Relaxed structures: Mo5Se8Te2

One point defect at a time was put into a sheet of Mo5Se8Te2: Te-on-Se antisite (site 4 of 8); Se vacancy (site 7 of 8); Te vacancy (site 2 of 2). The perfect cell has 30 atoms. Its lattice was held, and the atoms relaxed.

A sheet of Mo5Se8Te2, relaxed in r2SCAN:
30
Lattice="1.683 14.5442 0 -6.7321 0 0 0 0 16.865" pbc="T T F"
Te -5.049 4.84 6.517
Te -1.683 4.84 6.517
Se -3.366 7.829 6.722
Se 0 7.829 6.722
Se -5.049 10.693 6.778
Se -1.683 10.693 6.778
Se -3.366 13.553 6.829
Se 0 13.553 6.829
Se -3.366 1.869 6.879
Se 0 1.869 6.879
Mo -3.366 3.885 8.42
Mo 0 3.885 8.42
Mo -5.049 6.851 8.351
Mo -1.683 6.851 8.351
Mo -3.366 9.712 8.408
Mo 0 9.712 8.408
Mo -5.049 0.909 8.502
Mo -1.683 0.909 8.502
Mo -5.049 12.579 8.459
Mo -1.683 12.579 8.459
Se -5.049 4.926 9.994
Se -1.683 4.926 9.994
Se -3.366 7.767 10.016
Se 0 7.767 10.016
Se -5.049 10.632 10.07
Se -1.683 10.632 10.07
Se -3.366 13.502 10.118
Se 0 13.502 10.118
Te -3.366 1.959 10.354
Te 0 1.959 10.354

A neutral Te-on-Se antisite (site 4 of 8) in a sheet of Mo5Se8Te2, 30-atom cell, relaxed in r2SCAN:
30
Lattice="1.683 14.5442 0 -6.7321 0 0 0 0 16.865" pbc="T T F"
Te -5.05 4.846 6.486
Te -1.683 4.838 6.48
Se -3.368 7.834 6.713
Se 0.002 7.834 6.713
Se -3.367 1.868 6.847
Se 0.001 1.865 6.85
Se -5.049 10.694 6.842
Se -1.683 10.696 6.79
Se -3.364 13.547 6.83
Se -0.002 13.547 6.83
Mo -5.049 6.842 8.336
Mo -1.683 6.835 8.326
Mo -3.366 3.883 8.385
Mo 0 3.882 8.385
Mo -3.343 9.694 8.426
Mo -0.023 9.695 8.426
Mo -5.046 0.92 8.479
Mo -1.686 0.92 8.479
Mo -5.049 12.614 8.481
Mo -1.683 12.586 8.47
Se -5.049 4.913 9.965
Se -1.683 4.911 9.963
Se -3.356 7.727 10.007
Se -0.01 7.727 10.007
Se -1.683 10.638 10.088
Se -3.354 13.541 10.123
Se -0.012 13.541 10.123
Te -3.366 1.975 10.329
Te 0 1.971 10.328
Te -5.049 10.627 10.322

A neutral Te-on-Se antisite (site 4 of 8) in a sheet of Mo5Se8Te2, 30-atom cell, relaxed in PBEsol:
30
Lattice="1.6562 14.3036 0 -6.6247 0 0 0 0 16.865" pbc="T T F"
Te -4.969 4.765 6.485
Te -1.656 4.757 6.479
Se -3.314 7.699 6.708
Se 0.002 7.699 6.708
Se -3.313 1.842 6.828
Se 0.001 1.84 6.83
Se -4.968 10.516 6.825
Se -1.656 10.517 6.78
Se -3.31 13.324 6.816
Se -0.002 13.324 6.816
Mo -4.969 6.724 8.343
Mo -1.656 6.718 8.333
Mo -3.312 3.818 8.391
Mo 0 3.817 8.392
Mo -3.291 9.535 8.426
Mo -0.021 9.535 8.426
Mo -4.966 0.909 8.47
Mo -1.659 0.91 8.47
Mo -4.968 12.406 8.475
Mo -1.656 12.38 8.467
Se -4.969 4.827 9.986
Se -1.656 4.827 9.985
Se -3.303 7.598 10.022
Se -0.01 7.599 10.022
Se -1.656 10.464 10.098
Se -3.301 13.321 10.129
Se -0.011 13.322 10.129
Te -3.312 1.94 10.333
Te 0 1.936 10.332
Te -4.969 10.453 10.328

A neutral Se vacancy (site 7 of 8) in a sheet of Mo5Se8Te2, 30-atom cell, relaxed in r2SCAN:
29
Lattice="1.683 14.5442 0 -6.7321 0 0 0 0 16.865" pbc="T T F"
Te -5.041 4.849 6.521
Te -1.692 4.848 6.521
Se 0 7.811 6.608
Se -3.366 7.784 6.656
Se -5.073 10.697 6.744
Se -1.658 10.697 6.744
Se -3.365 13.556 6.883
Se -0.001 13.564 6.882
Se -3.368 1.885 6.952
Se 0.002 1.878 6.954
Mo -5.103 6.894 8.274
Mo -1.63 6.893 8.274
Mo 0 9.613 8.319
Mo -3.366 9.67 8.339
Mo 0.001 3.949 8.441
Mo -3.367 3.934 8.463
Mo -5.056 12.549 8.486
Mo -1.676 12.547 8.487
Mo -5.044 0.908 8.57
Mo -1.688 0.916 8.569
Se -3.366 7.765 9.941
Se -5.093 5.054 9.998
Se -1.64 5.053 9.997
Se -5.081 10.498 10.018
Se -1.65 10.497 10.019
Se -3.366 13.453 10.157
Se 0 13.471 10.158
Te -3.367 2.004 10.41
Te 0.001 2.009 10.394

A neutral Se vacancy (site 7 of 8) in a sheet of Mo5Se8Te2, 30-atom cell, relaxed in PBEsol:
29
Lattice="1.6562 14.3036 0 -6.6247 0 0 0 0 16.865" pbc="T T F"
Te -4.96 4.766 6.516
Te -1.665 4.765 6.516
Se -0.001 7.677 6.6
Se -3.313 7.649 6.656
Se -4.993 10.522 6.741
Se -1.631 10.521 6.741
Se 0.002 1.849 6.933
Se -3.314 1.856 6.927
Se -3.311 13.335 6.87
Se -0.001 13.34 6.87
Mo -5.022 6.774 8.28
Mo -1.604 6.773 8.28
Mo -3.312 9.509 8.345
Mo 0 9.452 8.325
Mo 0 3.881 8.444
Mo -3.314 3.863 8.465
Mo -4.973 12.346 8.487
Mo -1.651 12.344 8.488
Mo -4.963 0.899 8.56
Mo -1.662 0.907 8.558
Se -5.009 4.963 10.015
Se -1.616 4.962 10.014
Se -3.312 7.629 9.955
Se -4.999 10.328 10.03
Se -1.624 10.326 10.031
Se -3.312 13.24 10.165
Se 0 13.257 10.165
Te -3.313 1.972 10.412
Te 0.001 1.978 10.395

A neutral Te vacancy (site 2 of 2) in a sheet of Mo5Se8Te2, 30-atom cell, relaxed in r2SCAN:
29
Lattice="1.683 14.5442 0 -6.7321 0 0 0 0 16.865" pbc="T T F"
Te -1.683 4.832 6.597
Se -1.683 10.642 6.731
Se -5.049 10.66 6.73
Se -3.403 7.682 6.781
Se 0.038 7.681 6.78
Se -3.365 13.604 6.774
Se -0.002 13.601 6.758
Se -3.414 2.005 6.872
Se 0.047 2.004 6.872
Mo -1.683 6.798 8.427
Mo -3.374 9.684 8.375
Mo 0.008 9.682 8.374
Mo -5.053 12.592 8.382
Mo -1.679 12.585 8.381
Mo -5.048 0.966 8.477
Mo -1.684 0.956 8.452
Mo -3.45 3.942 8.505
Mo 0.083 3.942 8.505
Mo -5.049 6.727 8.457
Se -5.05 10.649 10.01
Se -1.682 10.641 10.008
Se -3.364 13.506 10.04
Se -0.002 13.517 10.037
Se -1.683 4.876 10.065
Se -3.39 7.775 10.052
Se 0.024 7.774 10.052
Se -5.049 4.915 10.162
Te -3.356 1.969 10.346
Te -0.01 1.968 10.346

A neutral Te vacancy (site 2 of 2) in a sheet of Mo5Se8Te2, 30-atom cell, relaxed in PBEsol:
29
Lattice="1.6562 14.3036 0 -6.6247 0 0 0 0 16.865" pbc="T T F"
Te -1.656 4.747 6.594
Se -4.968 10.484 6.723
Se -1.656 10.467 6.723
Se -0.001 13.377 6.746
Se -3.35 7.553 6.775
Se 0.038 7.552 6.774
Se -3.311 13.382 6.763
Se -3.357 1.972 6.853
Se 0.044 1.971 6.854
Mo -1.657 0.94 8.444
Mo -1.656 6.683 8.431
Mo -3.318 9.525 8.377
Mo 0.006 9.523 8.376
Mo -4.973 12.387 8.382
Mo -1.651 12.38 8.38
Mo -4.968 0.955 8.469
Mo -3.394 3.876 8.505
Mo 0.081 3.875 8.506
Mo -4.968 6.612 8.46
Se -4.97 10.475 10.021
Se -1.655 10.469 10.02
Se -3.31 13.287 10.048
Se -0.002 13.296 10.048
Se -1.656 4.789 10.077
Se -3.337 7.647 10.062
Se 0.025 7.646 10.062
Se -4.969 4.827 10.18
Te -3.302 1.935 10.349
Te -0.011 1.933 10.349
